Relaxed structures: CuH2AsO4

A uniaxial stress strained CuH2AsO4 along [010]. Positive strain is tensile. Indices refer to the conventional cell of the ordered crystal (Pna21). The atoms and the rest of the lattice relaxed, so that the only stress is the imposed one.

CuH2AsO4 (Pna21), -0.5% uniaxial strain along [010], relaxed in PBE:
{"group": "Pna2_1", "cell": {"a": 7.165, "b": 8.147, "c": 7.097}, "sites": [["As", "4a", 0.1895, 0.9316, 0.6824], ["Cu", "4a", 0.0201, 0.2554, 0.4681], ["H", "4a", 0.0162, 0.3936, 0.0622], ["H", "4a", 0.0365, 0.8473, 0.4018], ["O", "4a", 0.0595, 0.1022, 0.7056], ["O", "4a", 0.0932, 0.4942, 0.0864], ["O", "4a", 0.0949, 0.7915, 0.5169], ["O", "4a", 0.2314, 0.8192, 0.8822]]}

CuH2AsO4 (Pna21), -1% uniaxial strain along [010], relaxed in PBE:
{"group": "Pna2_1", "cell": {"a": 7.175, "b": 8.106, "c": 7.109}, "sites": [["As", "4a", 0.1895, 0.9316, 0.6824], ["Cu", "4a", 0.0197, 0.256, 0.4684], ["H", "4a", 0.0165, 0.3936, 0.0624], ["H", "4a", 0.037, 0.847, 0.4018], ["O", "4a", 0.0593, 0.1027, 0.7058], ["O", "4a", 0.0936, 0.4947, 0.0865], ["O", "4a", 0.0952, 0.7909, 0.5168], ["O", "4a", 0.2317, 0.8184, 0.8815]]}

CuH2AsO4 (Pna21), -1.5% uniaxial strain along [010], relaxed in PBE (doubtful):
{"group": "Pna2_1", "cell": {"a": 7.185, "b": 8.065, "c": 7.121}, "sites": [["As", "4a", 0.1894, 0.9315, 0.6824], ["Cu", "4a", 0.0194, 0.2565, 0.4687], ["H", "4a", 0.0168, 0.3936, 0.0626], ["H", "4a", 0.0374, 0.8467, 0.4019], ["O", "4a", 0.059, 0.1032, 0.7059], ["O", "4a", 0.0939, 0.4952, 0.0867], ["O", "4a", 0.0955, 0.7903, 0.5166], ["O", "4a", 0.2319, 0.8175, 0.8809]]}

CuH2AsO4 (Pna21), -1.5% uniaxial strain along [010], other dimensions held, relaxed in PBE:
{"group": "Pna2_1", "cell": {"a": 7.155, "b": 8.065, "c": 7.088}, "sites": [["As", "4a", 0.1898, 0.9314, 0.6825], ["Cu", "4a", 0.0176, 0.257, 0.4692], ["H", "4a", 0.0153, 0.3941, 0.062], ["H", "4a", 0.0372, 0.8463, 0.401], ["O", "4a", 0.0584, 0.103, 0.7062], ["O", "4a", 0.0929, 0.4956, 0.0863], ["O", "4a", 0.0962, 0.7898, 0.5162], ["O", "4a", 0.2334, 0.8184, 0.8823]]}
